Crystal record: Sr2PbNbO6 (P4mm)

This crystal was derived from Sr2ZrTiO6 (P4mm) by replacing Ti by Nb, then replacing Zr by Pb, then relaxing it anew from a structure of space group P4mm.

Structure relaxed by r2SCAN in our DFT code. Relaxed separately: PBE (our DFT code) and the machine-learned potential MACE-MPA-0.

Computing times, on virtual CPUs of a shared Intel Xeon (Granite Rapids) server
Method | k-points | One run
r2SCAN (our DFT code) | 8×8×4 | 64 s on 1 CPU
r2SCAN (VASP) | 8×8×4 | not given
PBE (our DFT code) | 8×8×4 | 24 s on 1 CPU
MACE-MPA-0 | n/a | under 1 s on 1 CPU
One run is the wall time to compute the 10-atom cell from scratch, at fixed geometry with those k-points, plus any analysis of its bands, orbitals and charges, which differs between methods.

A machine-learned potential finds that this structure, once disturbed, distorts and gains at least 34 meV per atom. The density of states is a broadened average over interpolated bands, and can be 20% or more from the value at the Fermi level itself.

data_Sr2PbNbO6
_symmetry_space_group_name_H-M 'P4mm'
_symmetry_Int_Tables_number 99
_cell_length_a 4.093
_cell_length_b 4.093
_cell_length_c 9.133
_cell_angle_alpha 90
_cell_angle_beta 90
_cell_angle_gamma 90
loop_
_atom_site_label
_atom_site_fract_x
_atom_site_fract_y
_atom_site_fract_z
O1 0 0.5 0.2257
O2 0 0.5 0.699
O3 0 0 0.014
O4 0 0 0.4474
Nb1 0 0 0.2486
Sr1 0.5 0.5 0.0484
Sr2 0.5 0.5 0.5351
Pb1 0 0 0.7693

Property | r2SCAN | PBE | MACE-MPA-0
Formation energy (eV/atom) | −2.504 | −2.278 | −2.433
Volume per atom (Å³) | 15.30 | 16.05 | 16.19
Density of states at E_F (states/eV per atom) | 0.12 | 0.18 | n/a

It has no band gap in r2SCAN, and the states at the Fermi level are mainly O p, Nb d and Pb s.

At 0 K, MACE-MPA-0 finds it unstable, with imaginary vibration at the zone centre (down to 41i cm⁻¹). In r2SCAN another structure, of space group I4/m, lies 87 meV/atom lower.